Relaxed structures: AgAl

In AgAl, every Ag atom was replaced by Cu or Sb. Each began in the structure of AgAl, and the atoms and the lattice relaxed within its symmetry.

AgAl (Pmmn), relaxed in PBEsol (VASP):
{"group": "Pmmn", "origin": 2, "cell": {"a": 3.038, "b": 3.885, "c": 5.452}, "sites": [["Ag", "2a", 0.25, 0.25, 0.8577], ["Al", "2a", 0.25, 0.25, 0.3631]]}

CuAl (Pmmn), relaxed in LDA (CP2K):
{"group": "Pmmn", "origin": 2, "cell": {"a": 2.785, "b": 3.618, "c": 5.075}, "sites": [["Al", "2a", 0.25, 0.25, 0.3522], ["Cu", "2a", 0.25, 0.25, 0.8645]]}

SbAl (Fm-3m), unstable to distortion according to a learned potential, relaxed in PBEsol (VASP):
{"group": "Fm-3m", "cell": {"a": 5.699}, "sites": [["Al", "4b", 0, 0, 0.5], ["Sb", "4a", 0, 0, 0]]}

SbAl (started in Fm-3m), unstable to distortion according to a learned potential, relaxed in LDA (CP2K):
{"group": "Immm", "cell": {"a": 4.0, "b": 4.004, "c": 5.652}, "sites": [["Al", "2c", 0, 0, 0.5], ["Sb", "2a", 0, 0, 0]]}

CuAl (Pmmn), held on the lattice of AgAl, relaxed in PBEsol (VASP):
{"group": "Pmmn", "origin": 2, "cell": {"a": 3.037, "b": 3.886, "c": 5.452}, "sites": [["Al", "2a", 0.25, 0.25, 0.3474], ["Cu", "2a", 0.25, 0.25, 0.8591]]}

CuAl (Pmmn), held on the lattice of AgAl, relaxed in LDA (CP2K):
{"group": "Pmmn", "origin": 2, "cell": {"a": 3.027, "b": 3.849, "c": 5.392}, "sites": [["Al", "2a", 0.25, 0.25, 0.345], ["Cu", "2a", 0.25, 0.25, 0.8572]]}
